Relaxed structures: TaV2N

Films of TaV2N were cut with (001) or (010) faces. Each has the bulk's composition, and bare surfaces. Indices refer to the conventional cell of the ordered crystal (C2/m). The in-plane lattice was held at the bulk's, and all atoms relaxed.

The (001) surface of TaV2N (C2/m), 11.2 Å film, spin-polarized, relaxed in r2SCAN (VASP) (doubtful):
16
Lattice="4.4023 0 0 -2.2011 3.983 0 0 0 23.8303" pbc="T T F"
V 0 2.802 6.652
N 2.201 0.43 7.642
Ta 0 0.397 7.761
V 2.201 1.879 8.879
V 0 3.122 9.273
Ta 0 0.666 10.488
N 2.201 0.67 10.511
V 2.201 2.186 11.742
V 0 3.43 12.089
Ta 0 0.967 13.342
N 2.201 0.963 13.319
V 2.201 2.494 14.557
V 0 3.737 14.951
Ta 0 1.236 16.069
N 2.201 1.203 16.189
V 2.201 2.814 17.178

The (001) surface of TaV2N (C2/m), 11.2 Å film, spin-polarized, relaxed in PBEsol (Quantum ESPRESSO):
16
Lattice="4.3614 0 0 -2.1807 3.9623 0 0 0 23.8303" pbc="T T F"
V 0 2.714 6.795
N 2.181 0.372 7.638
Ta 0 0.328 7.776
V 2.181 1.82 8.858
V 0 3.079 9.317
Ta 0 0.653 10.503
N 2.181 0.662 10.517
V 2.181 2.166 11.727
V 0 3.42 12.104
Ta 0 0.971 13.327
N 2.181 0.963 13.314
V 2.181 2.507 14.514
V 0 3.767 14.972
Ta 0 1.296 16.054
N 2.181 1.252 16.192
V 2.181 2.872 17.035

The (010) surface of TaV2N (C2/m), 8.7 Å film, relaxed in r2SCAN (VASP):
16
Lattice="2.8404 0.0076 0 -0.8971 7.9154 0 0 0 19.5464" pbc="T T F"
N 0 0 6.398
Ta -0.449 3.958 6.535
V 1.442 1.347 6.565
V 0.501 6.576 6.565
N -0.449 3.958 8.642
Ta 0 0 8.721
V 0.945 2.546 8.655
V 0.998 5.377 8.655
Ta -0.449 3.958 10.826
N 0 0 10.904
V 1.447 1.42 10.891
V 0.497 6.503 10.891
Ta 0 0 13.012
V 0.95 2.618 12.982
V 0.994 5.305 12.982
N -0.449 3.958 13.149

The (010) surface of TaV2N (C2/m), 8.7 Å film, relaxed in PBEsol (Quantum ESPRESSO):
16
Lattice="2.8215 0.0002 0 -0.9117 7.872 0 0 0 19.5464" pbc="T T F"
N 0 0 6.424
V 1.437 1.33 6.596
Ta -0.456 3.936 6.569
V 0.473 6.542 6.596
Ta 0 0 8.722
V 0.923 2.534 8.67
N -0.456 3.936 8.662
V 0.986 5.339 8.67
Ta -0.456 3.936 10.824
N 0 0 10.884
V 1.442 1.403 10.876
V 0.467 6.47 10.876
Ta 0 0 12.977
V 0.929 2.606 12.951
V 0.981 5.266 12.951
N -0.456 3.936 13.122
